Relaxed structures: Rh7Al

One point defect at a time was put into Rh7Al: Al vacancy; Rh vacancy (next to 12 Rh); Rh vacancy (next to 2 Al and 10 Rh). The perfect cell has 32 atoms. Its lattice was held, and the atoms relaxed.

A neutral Al vacancy in Rh7Al (Fm-3m), 32-atom cell, relaxed in r2SCAN:
{"group": "Pm-3m", "cell": {"a": 7.588}, "sites": [["Al", "3d", 0, 0, 0.5], ["Rh", "1a", 0, 0, 0], ["Rh", "3c", 0, 0.5, 0.5], ["Rh", "12i", 0, 0.2501, 0.2501], ["Rh", "12j", 0.252, 0.252, 0.5]]}

A neutral Al vacancy in Rh7Al (Fm-3m), 32-atom cell, relaxed in PBEsol:
{"group": "Pm-3m", "cell": {"a": 7.553}, "sites": [["Al", "3d", 0, 0, 0.5], ["Rh", "1a", 0, 0, 0], ["Rh", "3c", 0, 0.5, 0.5], ["Rh", "12i", 0, 0.2502, 0.2502], ["Rh", "12j", 0.2525, 0.2525, 0.5]]}

A neutral Rh vacancy (next to 12 Rh) in Rh7Al (Fm-3m), 32-atom cell, relaxed in r2SCAN:
{"group": "Pm-3m", "cell": {"a": 7.588}, "sites": [["Al", "1b", 0.5, 0.5, 0.5], ["Al", "3d", 0, 0, 0.5], ["Rh", "3c", 0, 0.5, 0.5], ["Rh", "12i", 0, 0.2491, 0.2491], ["Rh", "12j", 0.2493, 0.2493, 0.5]]}

A neutral Rh vacancy (next to 12 Rh) in Rh7Al (Fm-3m), 32-atom cell, relaxed in PBEsol:
{"group": "Pm-3m", "cell": {"a": 7.553}, "sites": [["Al", "1b", 0.5, 0.5, 0.5], ["Al", "3d", 0, 0, 0.5], ["Rh", "3c", 0, 0.5, 0.5], ["Rh", "12i", 0, 0.2491, 0.2491], ["Rh", "12j", 0.2494, 0.2494, 0.5]]}

A neutral Rh vacancy (next to 2 Al and 10 Rh) in Rh7Al (Fm-3m), 32-atom cell, relaxed in r2SCAN:
{"group": "Cmmm", "cell": {"a": 10.731, "b": 10.731, "c": 7.588}, "sites": [["Al", "4g", 0.2458, 0.5, 0], ["Al", "4j", 0, 0.2488, 0.5], ["Rh", "2a", 0, 0, 0], ["Rh", "2c", 0, 0.5, 0.5], ["Rh", "2d", 0, 0, 0.5], ["Rh", "4e", 0.25, 0.25, 0], ["Rh", "4f", 0.25, 0.25, 0.5], ["Rh", "4h", 0.2495, 0.5, 0.5], ["Rh", "4i", 0, 0.2507, 0], ["Rh", "16r", 0.1236, 0.3756, 0.2493], ["Rh", "16r", 0.1248, 0.1248, 0.2496]]}

A neutral Rh vacancy (next to 2 Al and 10 Rh) in Rh7Al (Fm-3m), 32-atom cell, relaxed in PBEsol:
{"group": "Cmmm", "cell": {"a": 10.681, "b": 10.681, "c": 7.553}, "sites": [["Al", "4g", 0.2448, 0.5, 0], ["Al", "4j", 0, 0.2487, 0.5], ["Rh", "2a", 0, 0, 0], ["Rh", "2c", 0, 0.5, 0.5], ["Rh", "2d", 0, 0, 0.5], ["Rh", "4e", 0.25, 0.25, 0], ["Rh", "4f", 0.25, 0.25, 0.5], ["Rh", "4h", 0.2495, 0.5, 0.5], ["Rh", "4i", 0, 0.2508, 0], ["Rh", "16r", 0.1235, 0.3755, 0.2495], ["Rh", "16r", 0.1248, 0.1247, 0.2495]]}
